Magnetic moments of Co6Sn4C (P63/mmc)

The starting structure is that of Rh6BSn4 (P63/mmc), with Rh replaced by Co, and B replaced by C.

VASP relaxed the atoms and the lattice in PBE, with PBE PAW potentials (C, Co, Sn_d), a 520 eV cutoff, Gaussian smearing of 0.1 eV and 6×6×2 k-points along the computed cell's own vectors. The spins are collinear and spin–orbit coupling is left out, so no moment has an orbital part. An atom's moment is the part within a sphere round it, so the atoms' moments needn't add up to the cell's.

Computing times, on virtual CPUs of a shared server
Method | k-points | Work | Runs | Total CPU time
PBE (VASP) | 6×6×2 | 1 cell of 22 atoms, relaxed | 4 | 3.4 h
A total includes any relaxation, mostly from another method's geometry, and further runs for band edges, spin states, other properties or references, whose cells and meshes can differ.

The PBE formation energy is against the pure elements, each relaxed by the same method, and has no fitted corrections. In a test on known compounds, such values lay typically 0.05 eV per atom from measured enthalpies, and over 0.18 in one case of ten. It doesn't show whether the crystal is stable against other compounds.

The crystal is hexagonal (P63/mmc). Its 22-atom cell in JSON:
{"lattice_angstrom": [[5.2963, 0.0, 0.0], [-2.6481, 4.5867, 0.0], [0.0, 0.0, 13.1569]], "species": ["C", "C", "Co", "Co", "Co", "Co", "Co", "Co", "Co", "Co", "Co", "Co", "Co", "Co", "Sn", "Sn", "Sn", "Sn", "Sn", "Sn", "Sn", "Sn"], "fractional": [[0.0, 0.0, 0.0], [0.0, 0.0, 0.5], [0.1651, 0.8349, 0.9128], [0.1651, 0.3303, 0.9128], [0.6697, 0.8349, 0.9128], [0.3303, 0.1651, 0.4128], [0.8349, 0.1651, 0.0872], [0.8349, 0.1651, 0.4128], [0.1651, 0.8349, 0.5872], [0.3303, 0.1651, 0.0872], [0.8349, 0.6697, 0.0872], [0.1651, 0.3303, 0.5872], [0.6697, 0.8349, 0.5872], [0.8349, 0.6697, 0.4128], [0.0, 0.0, 0.25], [0.0, 0.0, 0.75], [0.6667, 0.3333, 0.25], [0.3333, 0.6667, 0.75], [0.6667, 0.3333, 0.9179], [0.3333, 0.6667, 0.4179], [0.3333, 0.6667, 0.0821], [0.6667, 0.3333, 0.5821]]}

Spin moments in μB, in the same order of atoms:
PBE: 0.00 0.00 0.00 0.00 0.00 0.00 0.00 0.00 0.00 0.00 0.00 0.00 0.00 0.00 0.00 0.00 0.00 0.00 0.00 0.00 0.00 0.00

Property | Method and value
Net spin moment of the 22-atom cell | PBE gives 0.00 μB
Formation energy | PBE gives −0.097 eV/atom
Volume | PBE gives 14.53 Å³ per atom

In PBE the state given has no atom with a moment of 0.1 μB or more, and no gap or one of under 0.1 eV. Its spins started with sizes of 2.5 μB on Co. The crystal was first relaxed from a start with parallel spins, and two other patterns of signs were then tried at that geometry. Both ended with much the same moments as the first. An order that wasn't tried may lie lower. The relaxation kept the symmetry of the atoms and their starting spins. Any distortions of under 0.02 Å were then averaged out.